Relaxed structures: Ti4NbCo

In Ti4NbCo, a fraction x of the Nb atoms was replaced by V. Every composition used one cell of 12 atoms with 2 of these sites, and the atoms and the lattice relaxed.

Ti4NbCo (P4/mmm), spin-polarized, relaxed in PBEsol:
{"group": "P4/mmm", "cell": {"a": 2.935, "c": 10.716}, "sites": [["Co", "1d", 0.5, 0.5, 0.5], ["Nb", "1a", 0, 0, 0], ["Ti", "2g", 0, 0, 0.3621], ["Ti", "2h", 0.5, 0.5, 0.1901]]}

Ti4VCo (P4/mmm), relaxed in PBEsol:
{"group": "P4/mmm", "cell": {"a": 3.03, "c": 9.462}, "sites": [["Co", "1d", 0.5, 0.5, 0.5], ["Ti", "2g", 0, 0, 0.3498], ["Ti", "2h", 0.5, 0.5, 0.1608], ["V", "1a", 0, 0, 0]]}

Ti4VCo (P4/mmm), relaxed in r2SCAN:
{"group": "P4/mmm", "cell": {"a": 3.051, "c": 9.61}, "sites": [["Co", "1d", 0.5, 0.5, 0.5], ["Ti", "2g", 0, 0, 0.3505], ["Ti", "2h", 0.5, 0.5, 0.1609], ["V", "1a", 0, 0, 0]]}

Ti4VCo (P4/mmm), relaxed in HSEsol:
{"group": "P4/mmm", "cell": {"a": 2.999, "c": 9.597}, "sites": [["Co", "1d", 0.5, 0.5, 0.5], ["Ti", "2g", 0, 0, 0.3497], ["Ti", "2h", 0.5, 0.5, 0.16], ["V", "1a", 0, 0, 0]]}
